Relaxed structures: TaWS2Se2

The amount of Bi in TaWS2Se2 was varied, by putting it in place of one Ta atom in cells of 54 and 24 atoms. In each cell the atoms and the lattice relaxed.

Bi substituting for Ta in TaWS2Se2 (P-6m2), 11.1% Bi, relaxed in PBE+D3(BJ) (VASP):
{"group": "P-6m2", "cell": {"a": 9.88, "c": 12.492}, "sites": [["Bi", "1b", 0, 0, 0.5], ["S", "2g", 0, 0, 0.1224], ["S", "2h", "1/3", "2/3", 0.1227], ["S", "2i", "2/3", "1/3", 0.1221], ["S", "12o", 0.0003, 0.3335, 0.1222], ["Se", "6n", 0.2204, 0.4407, 0.3647], ["Se", "6n", 0.2446, 0.1223, 0.3527], ["Se", "6n", 0.5571, 0.1143, 0.357], ["Ta", "1d", "1/3", "2/3", 0.5], ["Ta", "1f", "2/3", "1/3", 0.5], ["Ta", "6m", 0.344, 0.0089, 0.5], ["W", "3j", 0.2221, 0.111, 0], ["W", "3j", 0.2224, 0.4449, 0], ["W", "3j", 0.5555, 0.111, 0]]}

Bi substituting for Ta in TaWS2Se2 (P-6m2), 25% Bi, relaxed in PBE+D3(BJ) (VASP):
{"group": "P-6m2", "cell": {"a": 6.634, "c": 12.582}, "sites": [["Bi", "1b", 0, 0, 0.5], ["S", "2g", 0, 0, 0.121], ["S", "6n", 0.0004, 0.5002, 0.1208], ["Se", "2h", "1/3", "2/3", 0.3673], ["Se", "6n", 0.3617, 0.1808, 0.352], ["Ta", "3k", 0.5066, 0.0132, 0.5], ["W", "1c", "1/3", "2/3", 0], ["W", "3j", 0.3332, 0.1666, 0]]}
